Computed properties of Zr3Ti4PdSi8 (Pm)

The starting structure is that of TiSi (Pnma), with 1/8 of the Ti replaced by Pd and 3/8 of the Ti replaced by Zr in one ordered arrangement.

We optimised the atoms and lattice with plane-wave PBE in VASP, keeping the symmetry. For comparison we relaxed it with the machine-learned potential MACE-MPA-0.

Computing times, on virtual CPUs of a shared server
Method | k-points | One run
PBE (VASP) | 4×9×4 | 4 min on 6 CPUs
MACE-MPA-0 | n/a | under 1 s on 1 CPU
One run is the wall time to compute the 16-atom cell from scratch, at fixed geometry with those k-points, plus any analysis of its bands, orbitals and charges, which differs between methods.

The density of states is a broadened average over interpolated bands, and can be 20% or more from the value at the Fermi level itself. The k-mesh alone can make changes of about 3% in the density of states, so its trend here is hardly resolved.

Monoclinic, Pm (No. 6), with a = 8.513 Å, b = 3.702 Å, c = 8.529 Å, β = 106.2°
Si 1a (0.856, 0, 0.289), 1b (0.163, 1/2, 0.695), 1b (0.304, 1/2, 0.350), 1a (0.688, 0, 0.653), 1a (0.341, 0, 0.798), 1b (0.656, 1/2, 0.211), 1b (0.795, 1/2, 0.841), 1a (0.209, 0, 0.165)
Ti 1a (0.148, 0, 0.474), 1b (0.985, 1/2, 0.152), 1b (0.346, 1/2, 0.024), 1b (0.469, 1/2, 0.656)
Zr 1b (0.848, 1/2, 0.521), 1a (0.025, 0, 0.852), 1a (0.649, 0, 0.972)
Pd 1a (0.520, 0, 0.347)

Property | PBE | MACE-MPA-0
Formation energy (eV/atom) | −0.706 | −0.715
Bulk modulus (GPa) | n/a | 134
Density of states within 0.4 eV of E_F (states/eV per atom) | 0.54 | n/a

At 0 K, MACE-MPA-0 finds no imaginary vibration in a supercell of 32 atoms.